Relaxed structures: Li4Au2GaPb

In Li4Au2GaPb, every Ga atom was replaced by Al, Ge or Sn. Each began in the structure of Li4Au2GaPb, and the atoms and the lattice relaxed within its symmetry.

Li4Au2SnPb (R3m), held on the lattice of Li4Au2GaPb, relaxed in PBE (VASP):
{"group": "R3m", "cell": {"a": 4.549, "c": 22.84}, "sites": [["Au", "3a", 0, 0, 0.1193], ["Au", "3a", 0, 0, 0.6279], ["Li", "3a", 0, 0, 0.2517], ["Li", "3a", 0, 0, 0.376], ["Li", "3a", 0, 0, 0.749], ["Li", "3a", 0, 0, 0.8762], ["Pb", "3a", 0, 0, 0.5013], ["Sn", "3a", 0, 0, 0.9986]]}
